Relaxed structures: Ba2BiTaO6

In Ba2BiTaO6, one Ta atom in 4 was replaced by Ge, Ru or Sn. All runs used one cell of 40 atoms, in which the atoms and the lattice relaxed.

Ge substituting for Ta in Ba2BiTaO6 (R-3), 1 in 4, spin-polarized, relaxed in r2SCAN:
{"group": "R-3", "cell": {"a": 12.056, "c": 14.67}, "sites": [["Ba", "6c", 0, 0, 0.2537], ["Ba", "18f", 0.0106, 0.5059, 0.249], ["Bi", "3a", 0, 0, 0], ["Bi", "9e", 0, 0.5, 0], ["Ge", "3b", 0, 0, 0.5], ["O", "18f", 0.0055, 0.7737, 0.7627], ["O", "18f", 0.0211, 0.2811, 0.747], ["O", "18f", 0.0582, 0.1804, 0.9092], ["O", "18f", 0.0688, 0.9164, 0.4237], ["Ta", "9d", 0, 0.5, 0.5]]}

Ge substituting for Ta in Ba2BiTaO6 (R-3), 1 in 4, spin-polarized, relaxed in PBEsol:
{"group": "R-3", "cell": {"a": 12.006, "c": 14.571}, "sites": [["Ba", "6c", 0, 0, 0.2534], ["Ba", "18f", 0.0116, 0.5071, 0.2492], ["Bi", "3a", 0, 0, 0], ["Bi", "9e", 0, 0.5, 0], ["Ge", "3b", 0, 0, 0.5], ["O", "18f", 0.0051, 0.7774, 0.7634], ["O", "18f", 0.023, 0.2859, 0.7454], ["O", "18f", 0.0532, 0.1801, 0.9091], ["O", "18f", 0.0668, 0.9139, 0.4233], ["Ta", "9d", 0, 0.5, 0.5]]}

Ge substituting for Ta in Ba2BiTaO6 (R-3), 1 in 4, spin-polarized, relaxed in r2SCAN+D3(BJ):
{"group": "R-3", "cell": {"a": 12.021, "c": 14.617}, "sites": [["Ba", "6c", 0, 0, 0.2536], ["Ba", "18f", 0.0107, 0.506, 0.249], ["Bi", "3a", 0, 0, 0], ["Bi", "9e", 0, 0.5, 0], ["Ge", "3b", 0, 0, 0.5], ["O", "18f", 0.0051, 0.7741, 0.7629], ["O", "18f", 0.0213, 0.2817, 0.7466], ["O", "18f", 0.0573, 0.1805, 0.9093], ["O", "18f", 0.0687, 0.9162, 0.4236], ["Ta", "9d", 0, 0.5, 0.5]]}

Ru substituting for Ta in Ba2BiTaO6 (R-3), 1 in 4, spin-polarized, relaxed in r2SCAN:
{"group": "R-3", "cell": {"a": 12.135, "c": 14.704}, "sites": [["Ba", "6c", 0, 0, 0.2509], ["Ba", "18f", 0.0057, 0.5039, 0.2506], ["Bi", "3a", 0, 0, 0], ["Bi", "9e", 0, 0.5, 0], ["O", "18f", 0.0088, 0.7786, 0.7609], ["O", "18f", 0.0206, 0.2841, 0.749], ["O", "18f", 0.0583, 0.1811, 0.9099], ["O", "18f", 0.0611, 0.9084, 0.423], ["Ru", "3b", 0, 0, 0.5], ["Ta", "9d", 0, 0.5, 0.5]]}

Ru substituting for Ta in Ba2BiTaO6 (R-3), 1 in 4, spin-polarized, relaxed in PBEsol:
{"group": "R-3", "cell": {"a": 12.089, "c": 14.574}, "sites": [["Ba", "6c", 0, 0, 0.2517], ["Ba", "18f", 0.006, 0.5044, 0.251], ["Bi", "3a", 0, 0, 0], ["Bi", "9e", 0, 0.5, 0], ["O", "18f", 0.0089, 0.7824, 0.7609], ["O", "18f", 0.0216, 0.2882, 0.7479], ["O", "18f", 0.0545, 0.1815, 0.9102], ["O", "18f", 0.0564, 0.9044, 0.4227], ["Ru", "3b", 0, 0, 0.5], ["Ta", "9d", 0, 0.5, 0.5]]}

Ru substituting for Ta in Ba2BiTaO6 (R-3), 1 in 4, spin-polarized, relaxed in r2SCAN+D3(BJ):
{"group": "R-3", "cell": {"a": 12.104, "c": 14.651}, "sites": [["Ba", "6c", 0, 0, 0.2511], ["Ba", "18f", 0.0058, 0.504, 0.2506], ["Bi", "3a", 0, 0, 0], ["Bi", "9e", 0, 0.5, 0], ["O", "18f", 0.0085, 0.7788, 0.761], ["O", "18f", 0.0207, 0.2844, 0.7487], ["O", "18f", 0.0577, 0.1811, 0.91], ["O", "18f", 0.0612, 0.9085, 0.4228], ["Ru", "3b", 0, 0, 0.5], ["Ta", "9d", 0, 0.5, 0.5]]}

Sn substituting for Ta in Ba2BiTaO6 (R-3), 1 in 4, spin-polarized, relaxed in r2SCAN:
{"group": "R-3", "cell": {"a": 12.157, "c": 14.732}, "sites": [["Ba", "6c", 0, 0, 0.252], ["Ba", "18f", 0.0029, 0.5017, 0.2503], ["Bi", "3a", 0, 0, 0], ["Bi", "9e", 0, 0.5, 0], ["O", "18f", 0.0115, 0.7801, 0.758], ["O", "18f", 0.0167, 0.2824, 0.7527], ["O", "18f", 0.0581, 0.899, 0.4198], ["O", "18f", 0.0629, 0.1815, 0.9105], ["Sn", "3b", 0, 0, 0.5], ["Ta", "9d", 0, 0.5, 0.5]]}

Sn substituting for Ta in Ba2BiTaO6 (R-3), 1 in 4, spin-polarized, relaxed in PBEsol (doubtful):
{"group": "R-3", "cell": {"a": 12.119, "c": 14.612}, "sites": [["Ba", "6c", 0, 0, 0.2524], ["Ba", "18f", 0.0025, 0.5017, 0.251], ["Bi", "3a", 0, 0, 0], ["Bi", "9e", 0, 0.5, 0], ["O", "18f", 0.0119, 0.7843, 0.7576], ["O", "18f", 0.0173, 0.2866, 0.7521], ["O", "18f", 0.0538, 0.8949, 0.4191], ["O", "18f", 0.0594, 0.1821, 0.9111], ["Sn", "3b", 0, 0, 0.5], ["Ta", "9d", 0, 0.5, 0.5]]}

Sn substituting for Ta in Ba2BiTaO6 (R-3), 1 in 4, spin-polarized, relaxed in r2SCAN+D3(BJ):
{"group": "R-3", "cell": {"a": 12.124, "c": 14.679}, "sites": [["Ba", "6c", 0, 0, 0.2518], ["Ba", "18f", 0.0032, 0.5018, 0.2504], ["Bi", "3a", 0, 0, 0], ["Bi", "9e", 0, 0.5, 0], ["O", "18f", 0.0111, 0.7801, 0.7581], ["O", "18f", 0.0169, 0.2828, 0.7522], ["O", "18f", 0.0583, 0.8992, 0.4198], ["O", "18f", 0.0622, 0.1814, 0.9106], ["Sn", "3b", 0, 0, 0.5], ["Ta", "9d", 0, 0.5, 0.5]]}
